Relaxed structures: PdNiSi2

Films of PdNiSi2 with (010) faces were cut to different thicknesses. Each has the bulk's composition, and bare surfaces. Indices refer to the conventional cell of the ordered crystal (Pmn21). The in-plane lattice was held at the bulk's, and all atoms relaxed.

The (010) surface of PdNiSi2 (Pmn21), 5.4 Å film, relaxed in PBE (SIESTA):
8
Lattice="5.9599 0 0 0 3.3878 0 0 0 17.49" pbc="T T F"
Si 0.551 1.694 6.556
Pd 4.081 1.694 7.258
Ni 1.793 0 7.509
Si 5.494 0 8.328
Si 2.514 1.694 9.162
Ni 4.773 1.694 9.982
Pd 1.101 0 10.232
Si 3.531 0 10.934

The (010) surface of PdNiSi2 (Pmn21), 10.7 Å film, relaxed in PBE (SIESTA):
16
Lattice="5.9599 0 0 0 3.3878 0 0 0 22.8612" pbc="T T F"
Si 0.585 1.694 6.572
Pd 4.103 1.694 7.182
Ni 1.789 0 7.517
Si 5.414 0 8.267
Si 2.628 1.694 9.072
Pd 1.069 0 10.106
Ni 4.809 1.694 10.069
Si 3.443 0 10.965
Si 0.463 1.694 11.896
Ni 1.829 0 12.792
Pd 4.049 1.694 12.755
Si 5.608 0 13.789
Si 2.434 1.694 14.594
Ni 4.769 1.694 15.345
Pd 1.123 0 15.679
Si 3.564 0 16.29

The (010) surface of PdNiSi2 (Pmn21), 16.1 Å film, relaxed in PBE (SIESTA):
24
Lattice="5.9599 0 0 0 3.3878 0 0 0 28.2323" pbc="T T F"
Si 0.587 1.694 6.476
Pd 4.117 1.694 7.134
Ni 1.795 0 7.445
Si 5.446 0 8.201
Si 2.613 1.694 8.997
Ni 4.806 1.694 10.016
Pd 1.07 0 10.067
Si 3.438 0 10.906
Si 0.473 1.694 11.822
Pd 4.069 1.694 12.699
Ni 1.819 0 12.786
Si 5.524 0 13.725
Si 2.544 1.694 14.508
Ni 4.799 1.694 15.446
Pd 1.089 0 15.533
Si 3.453 0 16.41
Si 0.458 1.694 17.326
Ni 1.826 0 18.217
Pd 4.05 1.694 18.165
Si 5.593 0 19.235
Si 2.467 1.694 20.032
Ni 4.775 1.694 20.787
Pd 1.137 0 21.098
Si 3.567 0 21.756
